Trigonal BaLaAg2Zn2 from first principles

BaLaAg2Zn2 was modelled from BaLaAu2Zn2 (P-3m1) by replacing Au by Ag.

We optimised the atoms and lattice with plane-wave r2SCAN in our DFT code, keeping the symmetry. For comparison we relaxed it with the hybrid HSE06 (our DFT code).

Computing times, on virtual CPUs of a shared AMD EPYC server
Method | k-points | One run
r2SCAN (our DFT code) | 9×9×5 | 52 s on 1 CPU
r2SCAN+SOC (our DFT code) | 9×9×5 | 1.7 min on 1 CPU
HSE06 (our DFT code) | 7×7×4 | 47 s on 4 CPUs
One run is the wall time to compute the 6-atom cell from scratch, at fixed geometry with those k-points, plus any analysis of its bands, orbitals and charges, which differs between methods.

The plasma energy is the unscreened one, from the bands' slopes on the Fermi surface, which was sampled on a fine grid of its own, and not on the k-mesh. It is not the plasmon's energy, which is shifted by transitions between bands. Among metals that have been measured, Drude fits to optical data mostly come within 10% of such values for simple and noble metals. They are up to about 40% lower for transition metals and their compounds, and lower still for strongly correlated ones. The mean over directions is a root mean square, and can be far from the value in any one direction: here the values in the basal plane and along c differ by a factor of up to 2.0. The resistivity is only the part that phonons cause in a perfect, ordered crystal, by the Boltzmann equation with harmonic phonons and no thermal expansion. In tests, half of 74 compounds measured 1.1 to 2 times r2SCAN's value, or 1.2 to 2.1 times PBEsol's, in part from their defects. A quarter measured more, carbides often several times as much, and a few about a third less than was computed. The mean over directions is the inverse of the mean conductivity, and is near a polycrystal's value. HSE06 tends to make a metal's bands too wide and its moments too large, so a GGA is often nearer to measurement.

data_BaLaAg2Zn2
_symmetry_space_group_name_H-M 'P-3m1'
_symmetry_Int_Tables_number 164
_cell_length_a 4.71
_cell_length_b 4.71
_cell_length_c 8.237
_cell_angle_alpha 90
_cell_angle_beta 90
_cell_angle_gamma 120
loop_
_atom_site_label
_atom_site_fract_x
_atom_site_fract_y
_atom_site_fract_z
Zn1 0.6667 0.3333 0.2867
Ba1 0 0 0
La1 0 0 0.5
Ag1 0.3333 0.6667 0.284

Method | Formation energy (eV/atom) | Volume per atom (Å³) | Resistivity from phonons at 300 K (mean over directions), in μΩ cm | Drude plasma energy (mean over directions), in eV
r2SCAN | −0.298 | 26.38 | 34.2 | 4.09
HSE06 | −0.291 | 27.03 | n/a | n/a

It has no band gap in r2SCAN. It has none in HSE06 either. Local-orbital BLYP in the program SIESTA disagrees on the formation energy, giving −0.420 eV/atom.

At 0 K, r2SCAN finds no imaginary vibration in a supercell of 108 atoms.